Relaxed structures: MnFe2Ge

The outermost plane of Fe on both faces of a (110) film of MnFe2Ge was replaced by Co or Ru. The film has 16 atoms in its cell. They relaxed, at the in-plane lattice that an earlier step gave it.

A (110) film of MnFe2Ge, about 8 Å thick, spin-polarized, relaxed in PBEsol:
16
Lattice="5.6208 0 0 0 3.9745 0 0 0 18.9617" pbc="T T F"
Ge 1.463 0 6.199
Fe 4.141 0 6.444
Mn 0.046 1.987 6.461
Fe 2.781 1.987 6.595
Fe 0.02 0 8.366
Mn 2.789 0 8.38
Ge 4.232 1.987 8.55
Fe 1.39 1.987 8.558
Ge 1.422 0 10.412
Fe 4.2 0 10.404
Fe 2.83 1.987 10.596
Mn 5.599 1.987 10.582
Fe 5.592 0 12.366
Mn 2.857 0 12.501
Fe 1.33 1.987 12.517
Ge 4.274 1.987 12.763

A (110) film of MnFe2Ge, about 8 Å thick, with Co for the outermost Fe, spin-polarized, relaxed in PBEsol:
16
Lattice="5.6208 0 0 0 3.9745 0 0 0 19.5668" pbc="T T F"
Ge 1.504 0 6.583
Mn 0.001 1.987 6.643
Co 4.209 0 6.875
Co 2.797 1.987 6.903
Fe 0.005 0 8.73
Mn 2.772 0 8.741
Fe 1.357 1.987 8.813
Ge 4.217 1.987 8.8
Ge 1.406 0 10.766
Fe 4.167 0 10.754
Fe 2.816 1.987 10.836
Mn 5.583 1.987 10.826
Co 5.607 0 12.664
Co 1.399 1.987 12.692
Mn 2.811 0 12.924
Ge 4.314 1.987 12.984

A (110) film of MnFe2Ge, about 8 Å thick, with Ru for the outermost Fe, spin-polarized, relaxed in PBEsol (doubtful):
16
Lattice="5.6208 0 0 0 3.9745 0 0 0 19.5668" pbc="T T F"
Ge 1.391 0 6.196
Ru 4.426 0 6.469
Mn 0.011 1.987 6.889
Ru 2.689 1.987 6.921
Mn 2.759 0 8.484
Fe 0.035 0 8.596
Ge 4.227 1.987 8.943
Fe 1.325 1.987 9.029
Fe 4.135 0 10.538
Ge 1.416 0 10.624
Fe 2.846 1.987 10.971
Mn 5.569 1.987 11.083
Ru 5.499 0 12.646
Mn 2.821 0 12.678
Ru 1.616 1.987 13.098
Ge 4.201 1.987 13.371
